Monoclinic TaWMo2Se8 from first principles

The starting structure is that of MoSe2 (P6_3/mmc), with 1/4 of the Mo replaced by W and 1/4 of the Mo replaced by Ta in one ordered arrangement.

How was it computed?
Structure relaxed by PBE+D3(BJ) in the program VASP.

Computing times, on virtual CPUs of a shared server
Method | k-points | One run
PBE+D3(BJ) (VASP) | 10×6×10 | 2.4 min on 12 CPUs
r2SCAN+rVV10 (VASP) | 10×6×10 | 6.9 min on 16 CPUs
One run is the wall time to compute the 12-atom cell from scratch, at fixed geometry with those k-points, plus any analysis of its bands, orbitals and charges, which differs between methods.

The density of states is a broadened average over interpolated bands, and can be 20% or more from the value at the Fermi level itself. The orbitals' densities at the program's own Fermi level add up to more than the PBE+D3(BJ) density of states. Two such values in three are over 10% too low, and some by half. The k-mesh alone can make changes of about 3% in the density of states, so its trend here is hardly resolved.

Where are the atoms?
The crystal is monoclinic (Cm). Its primitive cell in fractional coordinates:
a, b, c = 3.318, 5.753, 13.057 Å; α, β, γ = 102.73°, 97.3°, 90°
Se 0.4409 0.1071 0.8817
Se 0.6923 0.0291 0.3846
Se 0.3091 0.9755 0.6182
Se 0.5577 0.8943 0.1155
Se 0.941 0.6078 0.8819
Se 0.1914 0.5211 0.3827
Se 0.809 0.4757 0.6181
Se 0.0586 0.3885 0.1173
Mo 0.375 0.7073 0.75
Mo 0.625 0.2912 0.25
Ta 0.125 0.7929 0.25
W 0.875 0.2094 0.75

What does the calculation predict?
Property | PBE+D3(BJ)
Formation energy (eV/atom) | −0.673
Volume per atom (Å³) | 20.09
Density of states within 0.4 eV of E_F (states/eV per atom) | 0.27

It has no band gap in PBE+D3(BJ), and the states at the Fermi level are mainly Mo d, Se p and Ta d.